Relaxed structures: LaRh6In5

One point defect at a time was put into LaRh6In5: Rh vacancy (13-fold site); Rh vacancy (14-fold site); In vacancy (site 3 of 3). The perfect cell has 36 atoms. Its lattice was held, and the atoms relaxed.

LaRh6In5 (Cmmm), relaxed in PBEsol:
{"group": "Cmmm", "cell": {"a": 4.514, "b": 13.573, "c": 6.707}, "sites": [["In", "2d", 0, 0, 0.5], ["In", "4i", 0, 0.3299, 0], ["In", "4j", 0, 0.334, 0.5], ["La", "2a", 0, 0, 0], ["Rh", "4l", 0, 0.5, 0.2677], ["Rh", "8n", 0, 0.1712, 0.2593]]}

A neutral Rh vacancy (13-fold site) in LaRh6In5 (Cmmm), 36-atom cell, relaxed in r2SCAN:
35
Lattice="-4.5419 0 6.7544 6.8129 -6.8338 0 6.8129 6.8338 0" pbc="T T T"
La 9.086 0 0.013
La 0.133 0 0.094
La 4.408 0 0.091
Rh 4.532 -2.353 1.739
Rh 4.532 2.353 1.739
Rh 6.82 -4.477 1.755
Rh 9.084 -2.338 1.792
Rh 6.78 0 1.826
Rh 11.394 0 1.802
Rh 9.084 2.338 1.792
Rh 6.82 4.477 1.755
In 2.261 -2.203 3.321
In 2.261 2.203 3.321
In 4.545 -4.572 3.372
In 6.82 -2.261 3.387
In 0.03 0 3.41
In 4.504 0 3.384
In 9.088 0 3.399
In 6.82 2.261 3.387
In 4.545 4.572 3.372
Rh 4.525 -2.3 4.92
Rh 4.525 2.3 4.92
Rh 2.286 -4.488 5.015
Rh -0.001 -2.337 4.994
Rh -2.271 0 4.96
Rh 2.241 0 5
Rh 6.844 0 4.976
Rh -0.001 2.337 4.994
Rh 2.286 4.488 5.015
In 0.032 -4.537 6.733
In 4.544 -4.366 6.697
In 2.24 -2.293 6.746
In 2.24 2.293 6.746
In 4.544 4.366 6.697
In 0.032 4.537 6.733

A neutral Rh vacancy (13-fold site) in LaRh6In5 (Cmmm), 36-atom cell, relaxed in PBEsol:
35
Lattice="-4.5137 0 6.707 6.7706 -6.7864 0 6.7706 6.7864 0" pbc="T T T"
La 9.031 0 0.013
La 0.122 0 0.084
La 4.389 0 0.088
Rh 6.772 -4.448 1.734
Rh 4.51 -2.336 1.724
Rh 4.51 2.336 1.724
Rh 6.772 4.448 1.734
Rh 9.028 -2.322 1.771
Rh 6.737 0 1.804
Rh 11.324 0 1.782
Rh 9.028 2.322 1.771
In 2.247 -2.184 3.295
In 2.247 2.184 3.295
In 4.516 -4.539 3.351
In 6.777 -2.248 3.364
In 0.038 0 3.376
In 4.469 0 3.356
In 9.032 0 3.371
In 6.777 2.248 3.364
In 4.516 4.539 3.351
Rh 4.496 -2.285 4.9
Rh -2.254 0 4.93
Rh 6.796 0 4.942
Rh 4.496 2.285 4.9
Rh 2.271 -4.459 4.983
Rh 0.001 -2.314 4.967
Rh 2.229 0 4.979
Rh 0.001 2.314 4.967
Rh 2.271 4.459 4.983
In 0.025 -4.512 6.686
In 4.516 -4.362 6.659
In 2.232 -2.27 6.7
In 2.232 2.27 6.7
In 4.516 4.362 6.659
In 0.025 4.512 6.686

A neutral Rh vacancy (14-fold site) in LaRh6In5 (Cmmm), 36-atom cell, relaxed in r2SCAN:
35
Lattice="-4.5419 0 6.7544 6.8129 -6.8338 0 6.8129 6.8338 0" pbc="T T T"
In 9.087 -4.497 0.009
La 0.025 -0.024 0.006
In 9.088 4.413 0.046
La 9.083 0.117 0.079
Rh 4.548 2.343 1.746
Rh 6.794 4.487 1.747
Rh 6.804 -4.487 1.767
Rh 4.561 -2.334 1.764
Rh 9.084 -2.315 1.767
Rh 2.281 -0.042 1.836
Rh 6.805 -0.011 1.822
Rh 11.353 -0.002 1.809
In 4.493 -4.566 3.331
In 2.27 -2.333 3.329
In 6.865 2.254 3.327
In 6.81 -2.264 3.396
In 0.011 -0.004 3.382
In 4.539 -0.003 3.402
In 9.075 0.004 3.407
In 2.271 2.258 3.364
In 4.546 4.563 3.377
Rh -2.275 0.012 4.909
Rh 2.293 -4.48 5.023
Rh 0.008 -2.363 4.962
Rh 4.527 -2.331 5.002
Rh 2.281 0.001 4.962
Rh 6.805 0.024 4.957
Rh -0.022 2.336 4.988
Rh 4.544 2.343 5.002
Rh 2.282 4.475 4.993
In 0.062 -4.469 6.734
In 6.774 -2.303 6.735
La -0.024 -0.029 6.75
In 2.202 2.35 6.728
In 2.305 -2.3 6.751

A neutral Rh vacancy (14-fold site) in LaRh6In5 (Cmmm), 36-atom cell, relaxed in PBEsol:
35
Lattice="-4.5137 0 6.707 6.7706 -6.7864 0 6.7706 6.7864 0" pbc="T T T"
In 9.031 -4.477 0.011
La 0.022 -0.02 0.002
In 9.032 4.399 0.047
La 9.026 0.104 0.073
Rh 4.54 -2.306 1.745
Rh 9.028 -2.296 1.749
Rh 4.521 2.324 1.73
Rh 6.744 4.467 1.728
Rh 6.762 -4.458 1.75
Rh 2.267 -0.039 1.811
Rh 6.76 -0.012 1.797
Rh 11.286 -0.007 1.787
In 4.459 -4.533 3.304
In 2.255 -2.323 3.299
In 2.257 2.243 3.342
In 6.829 2.242 3.3
In 6.77 -2.248 3.374
In 0.01 -0.005 3.357
In 4.512 -0.001 3.375
In 9.019 0.013 3.377
In 4.517 4.53 3.357
Rh 0.008 -2.347 4.939
Rh -2.262 0.013 4.885
Rh 2.269 -0.004 4.931
Rh 6.762 0.028 4.929
Rh 2.276 -4.452 5.001
Rh 4.497 -2.317 4.97
Rh -0.022 2.315 4.956
Rh 4.519 2.322 4.974
Rh 2.269 4.447 4.967
In 0.048 -4.453 6.699
In 2.285 -2.276 6.705
In 6.736 -2.281 6.687
La -0.021 -0.024 6.698
In 2.201 2.32 6.688

A neutral In vacancy (site 3 of 3) in LaRh6In5 (Cmmm), 36-atom cell, relaxed in r2SCAN:
35
Lattice="-4.5419 0 6.7544 6.8129 -6.8338 0 6.8129 6.8338 0" pbc="T T T"
In 4.542 -4.505 0
In 9.084 -4.511 0.015
La 4.542 -0.005 0
La 9.083 0.014 0.02
In 4.542 4.488 0
In 2.271 -2.332 0.093
Rh 4.591 -2.342 1.709
Rh 6.773 4.487 1.701
Rh 6.806 -4.497 1.764
Rh 9.08 -2.347 1.768
Rh 2.271 0.018 1.781
Rh 6.794 0.027 1.844
Rh 11.374 0.031 1.837
Rh 4.551 2.324 1.785
Rh 9.083 2.333 1.759
In 4.487 -4.488 3.377
In 6.811 -2.264 3.372
In 0.073 -0.104 3.37
In 4.469 -0.104 3.384
In 9.084 0.01 3.377
In 2.271 2.251 3.377
In 6.868 2.345 3.377
In 4.543 4.57 3.382
Rh -2.252 0.027 4.91
Rh 6.794 0.031 4.917
Rh 2.272 -4.501 4.995
Rh -0.049 -2.342 5.045
Rh 2.271 0.018 4.973
Rh -0.01 2.324 4.97
Rh 4.549 2.337 4.99
Rh 2.275 4.487 4.986
Rh 4.582 -2.347 5.053
La 2.272 -6.82 6.735
In 2.271 -2.332 6.662
In 2.271 2.323 6.739

A neutral In vacancy (site 3 of 3) in LaRh6In5 (Cmmm), 36-atom cell, relaxed in PBEsol:
35
Lattice="-4.5137 0 6.707 6.7706 -6.7864 0 6.7706 6.7864 0" pbc="T T T"
In 4.514 -4.485 0
In 9.029 -4.491 0.015
La 4.514 -0.007 0
La 9.026 0.013 0.019
In 4.514 4.471 0
In 2.256 -2.304 0.077
Rh 6.761 -4.47 1.749
Rh 4.553 -2.32 1.694
Rh 9.026 2.321 1.739
Rh 6.739 4.462 1.685
Rh 9.022 -2.329 1.751
Rh 2.257 0.004 1.764
Rh 6.752 0.025 1.822
Rh 11.302 0.03 1.816
Rh 4.525 2.304 1.765
In 0.069 -0.098 3.347
In 4.458 -4.456 3.354
In 6.766 -2.249 3.351
In 4.445 -0.098 3.36
In 9.027 0.012 3.354
In 2.257 2.232 3.354
In 6.827 2.33 3.353
In 4.518 4.537 3.356
Rh -2.239 0.025 4.885
Rh 2.257 0.004 4.943
Rh 6.753 0.03 4.891
Rh -0.011 2.304 4.942
Rh 2.258 -4.466 4.968
Rh -0.039 -2.32 5.013
Rh 4.546 -2.324 5.022
Rh 4.523 2.316 4.958
Rh 2.262 4.458 4.956
In 2.257 -2.304 6.63
La 2.258 -6.773 6.688
In 2.256 2.295 6.692
